Relaxed structures: Ga3PAs2

In Ga3PAs2, one P atom in 4 was replaced by C, N or Se. All runs used one cell of 24 atoms, in which the atoms and the lattice relaxed.

C substituting for P in Ga3PAs2 (P3m1), 1 in 4, relaxed in PBE (Quantum ESPRESSO):
{"group": "P3m1", "cell": {"a": 7.88, "c": 9.743}, "sites": [["As", "1b", "1/3", "2/3", 0.4189], ["As", "1c", "2/3", "1/3", 0.0867], ["As", "3d", 0.1623, 0.3246, 0.0763], ["As", "3d", 0.3287, 0.1644, 0.4281], ["C", "1a", 0, 0, 0.7501], ["Ga", "1a", 0, 0, 0.9574], ["Ga", "1b", "1/3", "2/3", 0.6784], ["Ga", "1c", "2/3", "1/3", 0.3421], ["Ga", "3d", 0.0016, 0.5008, 0.9893], ["Ga", "3d", 0.1649, 0.3298, 0.3289], ["Ga", "3d", 0.2921, 0.1461, 0.6851], ["P", "3d", 0.5019, 0.0038, 0.7477]]}

N substituting for P in Ga3PAs2 (P3m1), 1 in 4, relaxed in PBE (Quantum ESPRESSO):
{"group": "P3m1", "cell": {"a": 7.911, "c": 9.678}, "sites": [["As", "1b", "1/3", "2/3", 0.4153], ["As", "1c", "2/3", "1/3", 0.0893], ["As", "3d", 0.1625, 0.3251, 0.073], ["As", "3d", 0.3258, 0.1629, 0.4271], ["Ga", "1a", 0, 0, 0.9596], ["Ga", "1b", "1/3", "2/3", 0.6757], ["Ga", "1c", "2/3", "1/3", 0.348], ["Ga", "3d", 0.0001, 0.5, 0.993], ["Ga", "3d", 0.165, 0.3299, 0.328], ["Ga", "3d", 0.2977, 0.1488, 0.6834], ["N", "1a", 0, 0, 0.7505], ["P", "3d", 0.5005, 0.001, 0.7494]]}

Se substituting for P in Ga3PAs2 (P3m1), 1 in 4, relaxed in PBE (Quantum ESPRESSO):
{"group": "P3m1", "cell": {"a": 8.122, "c": 9.826}, "sites": [["As", "1b", "1/3", "2/3", 0.42], ["As", "1c", "2/3", "1/3", 0.0791], ["As", "3d", 0.1685, 0.337, 0.0805], ["As", "3d", 0.3338, 0.1669, 0.4166], ["Ga", "1a", 0, 0, 0.0102], ["Ga", "1b", "1/3", "2/3", 0.6732], ["Ga", "1c", "2/3", "1/3", 0.3323], ["Ga", "3d", 0.1676, 0.3352, 0.3349], ["Ga", "3d", 0.3558, 0.1779, 0.6683], ["Ga", "3d", 0.5009, 0.0017, 0.9945], ["P", "3d", 0.0018, 0.5009, 0.7506], ["Se", "1a", 0, 0, 0.7491]]}
